Relaxed structures: GaAl2F9

In GaAl2F9, one F atom in 18 (site 4 of 4) was replaced by O, S or Cl. All runs used one cell of 24 atoms, in which the atoms and the lattice relaxed.

GaAl2F9 (Cmmm), relaxed in r2SCAN (VASP) (doubtful):
{"group": "Cmmm", "cell": {"a": 5.163, "b": 15.503, "c": 3.661}, "sites": [["Al", "4i", 0, 0.3306, 0], ["F", "2d", 0, 0, 0.5], ["F", "4e", 0.25, 0.25, 0], ["F", "4j", 0, 0.3299, 0.5], ["F", "8p", 0.2431, 0.4133, 0], ["Ga", "2a", 0, 0, 0]]}

GaAl2F9 (Cmmm), relaxed in PBEsol (Quantum ESPRESSO):
{"group": "Cmmm", "cell": {"a": 5.186, "b": 15.577, "c": 3.675}, "sites": [["Al", "4i", 0, 0.3308, 0], ["F", "2d", 0, 0, 0.5], ["F", "4e", 0.25, 0.25, 0], ["F", "4j", 0, 0.3302, 0.5], ["F", "8p", 0.2437, 0.4136, 0], ["Ga", "2a", 0, 0, 0]]}

O substituting for F (site 4 of 4) in GaAl2F9 (Cmmm), 1 in 18, spin-polarized, relaxed in r2SCAN (VASP):
{"group": "C2/m", "cell": {"a": 10.359, "b": 7.328, "c": 8.178, "beta": 108.22}, "sites": [["Al", "4i", 0.1653, 0.5, 0.6602], ["Al", "4i", 0.1684, 0, 0.6646], ["F", "2d", 0, 0.5, 0.5], ["F", "4g", 0, 0.25, 0], ["F", "4i", 0.0892, 0.5, 0.8294], ["F", "4i", 0.0956, 0, 0.8386], ["F", "4i", 0.1685, 0.5, 0.1743], ["F", "4i", 0.1685, 0, 0.1818], ["F", "4i", 0.2431, 0.5, 0.4937], ["F", "8j", 0.163, 0.2493, 0.6588], ["Ga", "2a", 0, 0, 0], ["Ga", "2b", 0, 0.5, 0], ["O", "2c", 0, 0, 0.5]]}

O substituting for F (site 4 of 4) in GaAl2F9 (Cmmm), 1 in 18, spin-polarized, relaxed in PBEsol (Quantum ESPRESSO):
{"group": "C2/m", "cell": {"a": 10.398, "b": 7.361, "c": 8.214, "beta": 108.3}, "sites": [["Al", "4i", 0.1652, 0.5, 0.6605], ["Al", "4i", 0.1676, 0, 0.6642], ["F", "2d", 0, 0.5, 0.5], ["F", "4g", 0, 0.2501, 0], ["F", "4i", 0.0887, 0.5, 0.8296], ["F", "4i", 0.095, 0, 0.8391], ["F", "4i", 0.1686, 0, 0.1812], ["F", "4i", 0.1686, 0.5, 0.1737], ["F", "4i", 0.243, 0.5, 0.4938], ["F", "8j", 0.1624, 0.2492, 0.6587], ["Ga", "2a", 0, 0, 0], ["Ga", "2b", 0, 0.5, 0], ["O", "2c", 0, 0, 0.5]]}

S substituting for F (site 4 of 4) in GaAl2F9 (Cmmm), 1 in 18, spin-polarized, relaxed in r2SCAN (VASP):
{"group": "C2/m", "cell": {"a": 10.66, "b": 7.323, "c": 8.193, "beta": 105.57}, "sites": [["Al", "4i", 0.1702, 0.5, 0.6624], ["Al", "4i", 0.1918, 0, 0.6886], ["F", "2d", 0, 0.5, 0.5], ["F", "4g", 0, 0.2495, 0], ["F", "4i", 0.0945, 0.5, 0.8323], ["F", "4i", 0.1193, 0, 0.865], ["F", "4i", 0.1548, 0.5, 0.1678], ["F", "4i", 0.1593, 0, 0.1914], ["F", "4i", 0.2264, 0.5, 0.478], ["F", "8j", 0.1809, 0.2516, 0.6766], ["Ga", "2a", 0, 0, 0], ["Ga", "2b", 0, 0.5, 0], ["S", "2c", 0, 0, 0.5]]}

S substituting for F (site 4 of 4) in GaAl2F9 (Cmmm), 1 in 18, spin-polarized, relaxed in PBEsol (Quantum ESPRESSO):
{"group": "C2/m", "cell": {"a": 10.697, "b": 7.357, "c": 8.235, "beta": 105.7}, "sites": [["Al", "4i", 0.1696, 0.5, 0.6622], ["Al", "4i", 0.1911, 0, 0.6885], ["F", "2d", 0, 0.5, 0.5], ["F", "4g", 0, 0.2495, 0], ["F", "4i", 0.0934, 0.5, 0.832], ["F", "4i", 0.118, 0, 0.8647], ["F", "4i", 0.1552, 0.5, 0.1666], ["F", "4i", 0.1597, 0, 0.1909], ["F", "4i", 0.2265, 0.5, 0.478], ["F", "8j", 0.1798, 0.2516, 0.6762], ["Ga", "2a", 0, 0, 0], ["Ga", "2b", 0, 0.5, 0], ["S", "2c", 0, 0, 0.5]]}

Cl substituting for F (site 4 of 4) in GaAl2F9 (Cmmm), 1 in 18, relaxed in r2SCAN (VASP) (doubtful):
{"group": "C2/m", "cell": {"a": 10.614, "b": 7.312, "c": 8.198, "beta": 105.73}, "sites": [["Al", "4i", 0.17, 0.5, 0.663], ["Al", "4i", 0.1904, 0, 0.6864], ["Cl", "2c", 0, 0, 0.5], ["F", "2d", 0, 0.5, 0.5], ["F", "4g", 0, 0.2497, 0], ["F", "4i", 0.0947, 0.5, 0.8328], ["F", "4i", 0.1137, 0, 0.8566], ["F", "4i", 0.1554, 0.5, 0.1694], ["F", "4i", 0.1586, 0, 0.1883], ["F", "4i", 0.2324, 0.5, 0.483], ["F", "8j", 0.1834, 0.2518, 0.6785], ["Ga", "2a", 0, 0, 0], ["Ga", "2b", 0, 0.5, 0]]}

Cl substituting for F (site 4 of 4) in GaAl2F9 (Cmmm), 1 in 18, relaxed in PBEsol (Quantum ESPRESSO):
{"group": "C2/m", "cell": {"a": 10.656, "b": 7.341, "c": 8.241, "beta": 105.82}, "sites": [["Al", "4i", 0.1695, 0.5, 0.663], ["Al", "4i", 0.19, 0, 0.6864], ["Cl", "2c", 0, 0, 0.5], ["F", "2d", 0, 0.5, 0.5], ["F", "4g", 0, 0.2497, 0], ["F", "4i", 0.0935, 0.5, 0.8325], ["F", "4i", 0.1124, 0, 0.8561], ["F", "4i", 0.1557, 0.5, 0.1681], ["F", "4i", 0.1589, 0, 0.1872], ["F", "4i", 0.2325, 0.5, 0.4831], ["F", "8j", 0.1828, 0.2518, 0.6784], ["Ga", "2a", 0, 0, 0], ["Ga", "2b", 0, 0.5, 0]]}
